Tetragonal TiSiMo from first principles

TiSiMo was derived from TiWMo (I4mm; itself made from Mo by substitution) by replacing W by Si.

The geometry is from PBEsol (GPAW, 550 eV cutoff) under symmetry constraints. Values from the machine-learned potential SevenNet-l3i5 follow a separate relaxation.

Computing times, on virtual CPUs of a shared server
Method | k-points | One run
PBEsol (GPAW) | 15×15×15 | 2.3 min on 6 CPUs
r2SCAN (VASP) | 15×15×15 | not given
SevenNet-l3i5 | n/a | under 1 s on 1 CPU
One run is the wall time to compute the 3-atom cell from scratch, at fixed geometry with those k-points, plus any analysis of its bands, orbitals and charges, which differs between methods.

The plasma energy is the unscreened one, from the bands' slopes on the Fermi surface, which was sampled on a fine grid of its own, and not on the k-mesh. It is not the plasmon's energy, which is shifted by transitions between bands. Among metals that have been measured, Drude fits to optical data mostly come within 10% of such values for simple and noble metals. They are up to about 40% lower for transition metals and their compounds, and lower still for strongly correlated ones. The mean over directions is a root mean square. The product ρλ of resistivity and mean free path follows from the Fermi surface alone, which was sampled on a fine grid of its own, and not on the k-mesh. It assumes one mean free path λ for all electrons, and gives neither ρ nor λ by itself. The smaller it is, the less resistivity a thin film's or wire's surfaces add. As a guide to real films it is rough: among metals that have been measured, fits to resistivity against thickness match it for some, and are larger for most, at times tenfold. The mean over directions is a harmonic one, and can be far from the value in any one direction: here the values in the basal plane and along c differ by a factor of up to 1.5.

The crystal is tetragonal (I4mm). Its primitive cell in fractional coordinates:
a, b, c = 3.248, 3.248, 4.736 Å; α, β, γ = 110.06°, 69.94°, 90°
Ti 0.0011 0.9989 0.9977
Mo 0.6711 0.3289 0.6579
Si 0.3278 0.6722 0.3444

Property | Method and value
Formation energy (eV/atom) | PBEsol gives −0.520, SevenNet-l3i5 gives −0.549
Volume per atom (Å³) | PBEsol gives 14.57, SevenNet-l3i5 gives 14.79
Drude plasma energy (mean over directions), in eV | PBEsol gives 3.15
Resistivity times mean free path, ρλ (mean over directions), in 10⁻¹⁶ Ω m² | PBEsol gives 17.52

It has no band gap in PBEsol, and the states at the Fermi level are mainly Mo d and Ti d.

At 0 K, SevenNet-l3i5 finds no imaginary vibration in a supercell of 24 atoms.